Computed properties of Sr3Al3Ge2NbO14 (P321)

Sr3Al3Ge2NbO14 was derived from Sr3Ga3Ge2NbO14 (P321) by replacing Ga by Al.

Method
VASP relaxed the cell in HSE06, with PBE PAW potentials (O, Al, Ge_d, Sr_sv, Nb_sv), a 520 eV cutoff, Gaussian smearing of 0.02 eV, 25% exact exchange screened at 0.2 1/Å, and energies, forces and stresses corrected to twice the k-points along each axis by r2SCAN's change. A copy was also relaxed with r2SCAN (VASP), the machine-learned potential MACE-MPA-0 and PBEsol (Quantum ESPRESSO).

Computing times, on virtual CPUs of a shared Intel Xeon server
Method | k-points | One run
HSE06 (VASP) | 2×2×3 | not given
PBEsol (Quantum ESPRESSO) | 3×3×4 | 2.2 min on 8 CPUs
r2SCAN (VASP) | 3×3×4 | not given
MACE-MPA-0 | n/a | under 1 s on 1 CPU
One run is the wall time to compute the 23-atom cell from scratch, at fixed geometry with those k-points, plus any analysis of its bands, orbitals and charges, which differs between methods. Semilocal runs correct the energies, forces and stresses of HSE06 (VASP) for a coarse k-mesh, and a single run's time leaves them out.

The HSE06 k-mesh is coarse, which can put its gap about 0.05 eV off.

Structure
The crystal is trigonal, P321 (No. 150), with a = 8.330 Å, c = 5.046 Å. Its sites are O 2d (2/3, 1/3, 0.186), 6g (0.2181, 0.0976, 0.238), 6g (0.3038, 0.4607, 0.333); Al 3f (0, 0.7489, 1/2); Ge 2d (1/3, 2/3, 0.475); Sr 3e (0, 0.4223, 0); Nb 1a (0, 0, 0). Sr has 8 O at 2.53 to 2.92 Å; Nb has 6 O at 1.98 Å; Al has 4 O at 1.76 to 1.78 Å.

Stability
At 0 K, MACE-MPA-0 finds no imaginary vibration in a supercell of 46 atoms.

Properties
Property | HSE06 | r2SCAN | MACE-MPA-0 | PBEsol
Band gap (eV) | 5.62 | 4.42 | n/a | 3.90
Formation energy (eV/atom) | −2.855 | −2.998 | −2.857 | −2.779
Volume per atom (Å³) | 13.18 | 13.18 | 13.68 | 13.00
Bulk modulus (GPa) | n/a | n/a | 92 | n/a

In HSE06 the valence edge is mainly O p; the conduction edge is mainly Nb d.